Relaxed structures: RhAg8

Films of RhAg8 were cut with (100) or (110) faces. Each has the bulk's composition, and bare surfaces. Indices refer to the conventional cell of the ordered crystal (I4/mmm). On the cubic axes of the simpler crystal in which Rh and Ag aren't told apart, (100) is of the type {110} and (110) is of the type {100}. The in-plane lattice was held at the bulk's, and all atoms relaxed.

The (100) surface of RhAg8 (I4/mmm), 8.5 Å film, relaxed in r2SCAN:
18
Lattice="8.5981 0 0 0 4.0949 0 0 0 20.1233" pbc="T T F"
Ag 0 0 6.57
Ag 2.926 0 6.568
Ag 5.672 0 6.568
Ag 1.471 2.047 7.841
Ag 7.127 2.047 7.841
Rh 4.299 2.047 7.959
Ag 0 0 9.354
Ag 2.884 0 9.355
Ag 5.714 0 9.355
Ag 1.415 2.047 10.768
Ag 4.299 2.047 10.769
Ag 7.183 2.047 10.768
Rh 0 0 12.164
Ag 2.828 0 12.282
Ag 5.77 0 12.282
Ag 1.373 2.047 13.555
Ag 4.299 2.047 13.553
Ag 7.225 2.047 13.555

The (100) surface of RhAg8 (I4/mmm), 8.5 Å film, relaxed in PBEsol:
18
Lattice="8.4998 0 0 0 4.047 0 0 0 20.1233" pbc="T T F"
Ag 0 0 6.603
Ag 2.886 0 6.601
Ag 5.614 0 6.601
Ag 1.45 2.024 7.875
Ag 7.05 2.024 7.875
Rh 4.25 2.024 7.974
Ag 0 0 9.361
Ag 2.849 0 9.361
Ag 5.651 0 9.361
Ag 1.401 2.024 10.762
Ag 4.25 2.024 10.763
Ag 7.099 2.024 10.762
Rh 0 0 12.149
Ag 2.8 0 12.248
Ag 5.7 0 12.248
Ag 1.364 2.024 13.522
Ag 4.25 2.024 13.52
Ag 7.136 2.024 13.522

The (110) surface of RhAg8 (I4/mmm), 12.0 Å film, relaxed in r2SCAN:
18
Lattice="6.4153 -0.0005 0 -1.3065 3.8808 0 0 0 22.9893" pbc="T T F"
Ag 0 0 6.478
Ag 3.875 1.304 6.482
Ag 1.234 2.576 6.482
Rh -0.653 1.94 8.434
Ag 1.898 0.639 8.45
Ag 3.211 3.241 8.45
Ag 0 0 10.447
Ag 3.862 1.3 10.463
Ag 1.246 2.58 10.463
Ag 1.9 0.639 12.526
Ag -0.653 1.94 12.543
Ag 3.209 3.241 12.526
Ag 3.864 1.301 14.539
Ag 1.245 2.579 14.539
Rh 0 0 14.555
Ag 1.887 0.635 16.508
Ag -0.653 1.94 16.511
Ag 3.221 3.245 16.508

The (110) surface of RhAg8 (I4/mmm), 12.0 Å film, relaxed in PBEsol:
18
Lattice="6.3418 -0.0001 0 -1.2913 3.8355 0 0 0 22.9893" pbc="T T F"
Ag 0 0 6.528
Ag 3.823 1.287 6.531
Ag 1.227 2.548 6.531
Ag 1.879 0.633 8.484
Rh -0.646 1.918 8.466
Ag 3.172 3.203 8.484
Ag 0 0 10.463
Ag 3.815 1.285 10.477
Ag 1.235 2.551 10.477
Ag 1.881 0.633 12.512
Ag -0.646 1.918 12.526
Ag 3.17 3.202 12.512
Rh 0 0 14.524
Ag 3.817 1.285 14.505
Ag 1.233 2.55 14.505
Ag 1.873 0.63 16.458
Ag -0.646 1.918 16.462
Ag 3.178 3.205 16.458
